Relaxed structures: Ni3Si4

In Ni3Si4, one Si atom in 16 (6-fold site) was replaced by Al, Ge or Sn. All runs used one cell of 28 atoms, in which the atoms and the lattice relaxed.

Ni3Si4 (R-3m), relaxed in r2SCAN+rVV10:
{"group": "R-3m", "cell": {"a": 3.609, "c": 23.634}, "sites": [["Ni", "3a", 0, 0, 0], ["Ni", "6c", 0, 0, 0.0994], ["Si", "6c", 0, 0, 0.1969], ["Si", "6c", 0, 0, 0.3832]]}

Ni3Si4 (R-3m), relaxed in HSE06:
{"group": "R-3m", "cell": {"a": 3.6, "c": 23.755}, "sites": [["Ni", "3a", 0, 0, 0], ["Ni", "6c", 0, 0, 0.0995], ["Si", "6c", 0, 0, 0.1968], ["Si", "6c", 0, 0, 0.383]]}

Ni3Si4 (R-3m), relaxed in HISS:
{"group": "R-3m", "cell": {"a": 3.581, "c": 23.644}, "sites": [["Ni", "3a", 0, 0, 0], ["Ni", "6c", 0, 0, 0.0996], ["Si", "6c", 0, 0, 0.1967], ["Si", "6c", 0, 0, 0.3834]]}

Al substituting for Si (6-fold site) in Ni3Si4 (R-3m), 1 in 16, relaxed in r2SCAN:
{"group": "R3m", "cell": {"a": 7.233, "c": 23.803}, "sites": [["Al", "3a", 0, 0, 0.122], ["Ni", "3a", 0, 0, 0.4011], ["Ni", "3a", 0, 0, 0.4996], ["Ni", "3a", 0, 0, 0.5979], ["Ni", "9b", 0.0053, 0.5026, 0.3998], ["Ni", "9b", 0.024, 0.512, 0.5007], ["Ni", "9b", 0.1694, 0.3388, 0.9333], ["Si", "3a", 0, 0, 0.3052], ["Si", "3a", 0, 0, 0.6946], ["Si", "3a", 0, 0, 0.8911], ["Si", "9b", 0.0002, 0.5001, 0.3026], ["Si", "9b", 0.0011, 0.5005, 0.6975], ["Si", "9b", 0.0017, 0.5009, 0.1153], ["Si", "9b", 0.0031, 0.5015, 0.8802]]}

Al substituting for Si (6-fold site) in Ni3Si4 (R-3m), 1 in 16, relaxed in PBEsol:
{"group": "R3m", "cell": {"a": 7.218, "c": 23.782}, "sites": [["Al", "3a", 0, 0, 0.8781], ["Ni", "3a", 0, 0, 0.4023], ["Ni", "3a", 0, 0, 0.5004], ["Ni", "3a", 0, 0, 0.5988], ["Ni", "9b", 0.0055, 0.5028, 0.4002], ["Ni", "9b", 0.1695, 0.3389, 0.9333], ["Ni", "9b", 0.1782, 0.3564, 0.8326], ["Si", "3a", 0, 0, 0.1101], ["Si", "3a", 0, 0, 0.3052], ["Si", "3a", 0, 0, 0.695], ["Si", "9b", 0.1668, 0.3337, 0.031], ["Si", "9b", 0.1673, 0.3347, 0.6356], ["Si", "9b", 0.1676, 0.3353, 0.2172], ["Si", "9b", 0.1682, 0.3363, 0.4535]]}

Al substituting for Si (6-fold site) in Ni3Si4 (R-3m), 1 in 16, relaxed in r2SCAN+rVV10:
{"group": "R3m", "cell": {"a": 7.218, "c": 23.761}, "sites": [["Al", "3a", 0, 0, 0.6222], ["Ni", "3a", 0, 0, 0.0979], ["Ni", "3a", 0, 0, 0.9012], ["Ni", "3a", 0, 0, 0.9996], ["Ni", "9b", 0.0052, 0.5026, 0.8998], ["Ni", "9b", 0.0242, 0.5121, 0.0007], ["Ni", "9b", 0.1695, 0.3389, 0.4333], ["Si", "3a", 0, 0, 0.1947], ["Si", "3a", 0, 0, 0.3911], ["Si", "3a", 0, 0, 0.8052], ["Si", "9b", 0.0002, 0.5001, 0.8026], ["Si", "9b", 0.0011, 0.5006, 0.1976], ["Si", "9b", 0.0018, 0.5009, 0.6154], ["Si", "9b", 0.003, 0.5015, 0.3801]]}

Al substituting for Si (6-fold site) in Ni3Si4 (R-3m), 1 in 16, relaxed in HSE06:
{"group": "R3m", "cell": {"a": 7.2, "c": 23.896}, "sites": [["Al", "3a", 0, 0, 0.6226], ["Ni", "3a", 0, 0, 0.0981], ["Ni", "3a", 0, 0, 0.901], ["Ni", "3a", 0, 0, 0.9996], ["Ni", "9b", 0.0044, 0.5022, 0.8996], ["Ni", "9b", 0.0256, 0.5128, 0.0007], ["Ni", "9b", 0.1698, 0.3396, 0.4333], ["Si", "3a", 0, 0, 0.1946], ["Si", "3a", 0, 0, 0.3915], ["Si", "3a", 0, 0, 0.8055], ["Si", "9b", 0.0007, 0.5003, 0.1972], ["Si", "9b", 0.0015, 0.5007, 0.6153], ["Si", "9b", 0.0024, 0.5012, 0.3803], ["Si", "9b", 0.1667, 0.3334, 0.136]]}

Al substituting for Si (6-fold site) in Ni3Si4 (R-3m), 1 in 16, relaxed in HISS:
{"group": "R3m", "cell": {"a": 7.159, "c": 23.805}, "sites": [["Al", "3a", 0, 0, 0.8771], ["Ni", "3a", 0, 0, 0.4017], ["Ni", "3a", 0, 0, 0.5004], ["Ni", "3a", 0, 0, 0.599], ["Ni", "9b", 0.0066, 0.5033, 0.4], ["Ni", "9b", 0.1687, 0.3373, 0.9339], ["Ni", "9b", 0.1803, 0.3605, 0.8326], ["Si", "3a", 0, 0, 0.1078], ["Si", "3a", 0, 0, 0.3056], ["Si", "3a", 0, 0, 0.6943], ["Si", "9b", 0.0003, 0.5001, 0.6973], ["Si", "9b", 0.1668, 0.3337, 0.6363], ["Si", "9b", 0.1673, 0.3346, 0.2185], ["Si", "9b", 0.1676, 0.3353, 0.4527]]}

Ge substituting for Si (6-fold site) in Ni3Si4 (R-3m), 1 in 16, relaxed in r2SCAN:
{"group": "R3m", "cell": {"a": 7.249, "c": 23.734}, "sites": [["Ge", "3a", 0, 0, 0.1198], ["Ni", "3a", 0, 0, 0.4006], ["Ni", "3a", 0, 0, 0.4998], ["Ni", "3a", 0, 0, 0.5994], ["Ni", "9b", 0.0018, 0.5009, 0.3999], ["Ni", "9b", 0.0111, 0.5056, 0.5004], ["Ni", "9b", 0.1676, 0.3353, 0.9328], ["Si", "3a", 0, 0, 0.3033], ["Si", "3a", 0, 0, 0.6964], ["Si", "3a", 0, 0, 0.8859], ["Si", "9b", 0.0001, 0.5001, 0.1159], ["Si", "9b", 0.1669, 0.3338, 0.6361], ["Si", "9b", 0.1673, 0.3345, 0.0298], ["Si", "9b", 0.1674, 0.3348, 0.2167]]}

Ge substituting for Si (6-fold site) in Ni3Si4 (R-3m), 1 in 16, relaxed in PBEsol:
{"group": "R3m", "cell": {"a": 7.231, "c": 23.722}, "sites": [["Ge", "3a", 0, 0, 0.3797], ["Ni", "3a", 0, 0, 0.0002], ["Ni", "3a", 0, 0, 0.0991], ["Ni", "3a", 0, 0, 0.9008], ["Ni", "9b", 0.002, 0.501, 0.9007], ["Ni", "9b", 0.1677, 0.3353, 0.4332], ["Ni", "9b", 0.172, 0.3441, 0.3329], ["Si", "3a", 0, 0, 0.1968], ["Si", "3a", 0, 0, 0.6151], ["Si", "3a", 0, 0, 0.8034], ["Si", "9b", 0.0004, 0.5002, 0.1974], ["Si", "9b", 0.001, 0.5005, 0.8033], ["Si", "9b", 0.0012, 0.5006, 0.6176], ["Si", "9b", 0.1668, 0.3335, 0.7164]]}

Ge substituting for Si (6-fold site) in Ni3Si4 (R-3m), 1 in 16, relaxed in r2SCAN+rVV10:
{"group": "R3m", "cell": {"a": 7.234, "c": 23.687}, "sites": [["Ge", "3a", 0, 0, 0.6198], ["Ni", "3a", 0, 0, 0.0993], ["Ni", "3a", 0, 0, 0.9007], ["Ni", "3a", 0, 0, 0.9998], ["Ni", "9b", 0.0018, 0.5009, 0.9], ["Ni", "9b", 0.0108, 0.5054, 0.0004], ["Ni", "9b", 0.1676, 0.3353, 0.4327], ["Si", "3a", 0, 0, 0.1965], ["Si", "3a", 0, 0, 0.3858], ["Si", "3a", 0, 0, 0.8033], ["Si", "9b", 0.0002, 0.5001, 0.616], ["Si", "9b", 0.1669, 0.3338, 0.136], ["Si", "9b", 0.1672, 0.3345, 0.5299], ["Si", "9b", 0.1674, 0.3347, 0.7166]]}

Ge substituting for Si (6-fold site) in Ni3Si4 (R-3m), 1 in 16, relaxed in HSE06:
{"group": "R3m", "cell": {"a": 7.218, "c": 23.805}, "sites": [["Ge", "3a", 0, 0, 0.1199], ["Ni", "3a", 0, 0, 0.4006], ["Ni", "3a", 0, 0, 0.4998], ["Ni", "3a", 0, 0, 0.5995], ["Ni", "9b", 0.0018, 0.5009, 0.3999], ["Ni", "9b", 0.0114, 0.5057, 0.5004], ["Ni", "9b", 0.1678, 0.3355, 0.9329], ["Si", "3a", 0, 0, 0.3035], ["Si", "3a", 0, 0, 0.6963], ["Si", "3a", 0, 0, 0.8857], ["Si", "9b", 0.0002, 0.5001, 0.1162], ["Si", "9b", 0.1669, 0.3339, 0.6362], ["Si", "9b", 0.1673, 0.3345, 0.0297], ["Si", "9b", 0.1674, 0.3348, 0.2164]]}

Ge substituting for Si (6-fold site) in Ni3Si4 (R-3m), 1 in 16, relaxed in HISS:
{"group": "R3m", "cell": {"a": 7.179, "c": 23.694}, "sites": [["Ge", "3a", 0, 0, 0.8805], ["Ni", "3a", 0, 0, 0.4003], ["Ni", "3a", 0, 0, 0.5002], ["Ni", "3a", 0, 0, 0.5995], ["Ni", "9b", 0.0022, 0.5011, 0.4004], ["Ni", "9b", 0.1675, 0.3349, 0.9336], ["Ni", "9b", 0.1724, 0.3447, 0.833], ["Si", "3a", 0, 0, 0.1139], ["Si", "3a", 0, 0, 0.3038], ["Si", "3a", 0, 0, 0.6964], ["Si", "9b", 0.0007, 0.5003, 0.6971], ["Si", "9b", 0.0013, 0.5006, 0.3037], ["Si", "9b", 0.0017, 0.5008, 0.1164], ["Si", "9b", 0.1667, 0.3334, 0.2177]]}

Sn substituting for Si (6-fold site) in Ni3Si4 (R-3m), 1 in 16, relaxed in r2SCAN:
{"group": "R3m", "cell": {"a": 7.285, "c": 23.85}, "sites": [["Ni", "3a", 0, 0, 0.4011], ["Ni", "3a", 0, 0, 0.5006], ["Ni", "3a", 0, 0, 0.5993], ["Ni", "9b", 0.0062, 0.5031, 0.4003], ["Ni", "9b", 0.1695, 0.3391, 0.935], ["Ni", "9b", 0.1868, 0.3735, 0.8326], ["Si", "3a", 0, 0, 0.1058], ["Si", "3a", 0, 0, 0.305], ["Si", "3a", 0, 0, 0.696], ["Si", "9b", 0.0004, 0.5002, 0.6982], ["Si", "9b", 0.0026, 0.5013, 0.3035], ["Si", "9b", 0.0049, 0.5025, 0.116], ["Si", "9b", 0.1673, 0.3347, 0.2202], ["Sn", "3a", 0, 0, 0.8751]]}

Sn substituting for Si (6-fold site) in Ni3Si4 (R-3m), 1 in 16, relaxed in PBEsol:
{"group": "R3m", "cell": {"a": 7.267, "c": 23.832}, "sites": [["Ni", "3a", 0, 0, 0.4013], ["Ni", "3a", 0, 0, 0.5007], ["Ni", "3a", 0, 0, 0.5991], ["Ni", "9b", 0.0069, 0.5035, 0.4005], ["Ni", "9b", 0.1696, 0.3391, 0.9347], ["Ni", "9b", 0.1865, 0.373, 0.8325], ["Si", "3a", 0, 0, 0.1065], ["Si", "3a", 0, 0, 0.3048], ["Si", "3a", 0, 0, 0.696], ["Si", "9b", 0.0002, 0.5001, 0.6983], ["Si", "9b", 0.0022, 0.5011, 0.3034], ["Si", "9b", 0.0046, 0.5023, 0.1172], ["Si", "9b", 0.1677, 0.3355, 0.219], ["Sn", "3a", 0, 0, 0.875]]}

Sn substituting for Si (6-fold site) in Ni3Si4 (R-3m), 1 in 16, relaxed in r2SCAN+rVV10:
{"group": "R3m", "cell": {"a": 7.269, "c": 23.806}, "sites": [["Ni", "3a", 0, 0, 0.4008], ["Ni", "3a", 0, 0, 0.4993], ["Ni", "3a", 0, 0, 0.5989], ["Ni", "9b", 0.0057, 0.5028, 0.3985], ["Ni", "9b", 0.0399, 0.52, 0.5008], ["Ni", "9b", 0.1699, 0.3397, 0.933], ["Si", "3a", 0, 0, 0.304], ["Si", "3a", 0, 0, 0.695], ["Si", "3a", 0, 0, 0.8941], ["Si", "9b", 0.0015, 0.5007, 0.1134], ["Si", "9b", 0.1668, 0.3337, 0.6351], ["Si", "9b", 0.1679, 0.3359, 0.0299], ["Si", "9b", 0.169, 0.3381, 0.217], ["Sn", "3a", 0, 0, 0.1249]]}

Sn substituting for Si (6-fold site) in Ni3Si4 (R-3m), 1 in 16, relaxed in HSE06:
{"group": "R3m", "cell": {"a": 7.254, "c": 23.914}, "sites": [["Ni", "3a", 0, 0, 0.0992], ["Ni", "3a", 0, 0, 0.9007], ["Ni", "3a", 0, 0, 0.9994], ["Ni", "9b", 0.0049, 0.5024, 0.8983], ["Ni", "9b", 0.0417, 0.5209, 0.0007], ["Ni", "9b", 0.1703, 0.3405, 0.433], ["Si", "3a", 0, 0, 0.195], ["Si", "3a", 0, 0, 0.3943], ["Si", "3a", 0, 0, 0.8043], ["Si", "9b", 0.0017, 0.5009, 0.6133], ["Si", "9b", 0.167, 0.3341, 0.1351], ["Si", "9b", 0.1681, 0.3363, 0.5297], ["Si", "9b", 0.1696, 0.3392, 0.7171], ["Sn", "3a", 0, 0, 0.6252]]}

Sn substituting for Si (6-fold site) in Ni3Si4 (R-3m), 1 in 16, relaxed in HISS:
{"group": "R3m", "cell": {"a": 7.215, "c": 23.798}, "sites": [["Ni", "3a", 0, 0, 0.0995], ["Ni", "3a", 0, 0, 0.9006], ["Ni", "3a", 0, 0, 0.9995], ["Ni", "9b", 0.0043, 0.5022, 0.8981], ["Ni", "9b", 0.0427, 0.5214, 0.0006], ["Ni", "9b", 0.1703, 0.3406, 0.4331], ["Si", "3a", 0, 0, 0.195], ["Si", "3a", 0, 0, 0.3947], ["Si", "3a", 0, 0, 0.8044], ["Si", "9b", 0.0014, 0.5007, 0.6127], ["Si", "9b", 0.1672, 0.3344, 0.1352], ["Si", "9b", 0.1683, 0.3366, 0.5296], ["Si", "9b", 0.1699, 0.3397, 0.7177], ["Sn", "3a", 0, 0, 0.6253]]}
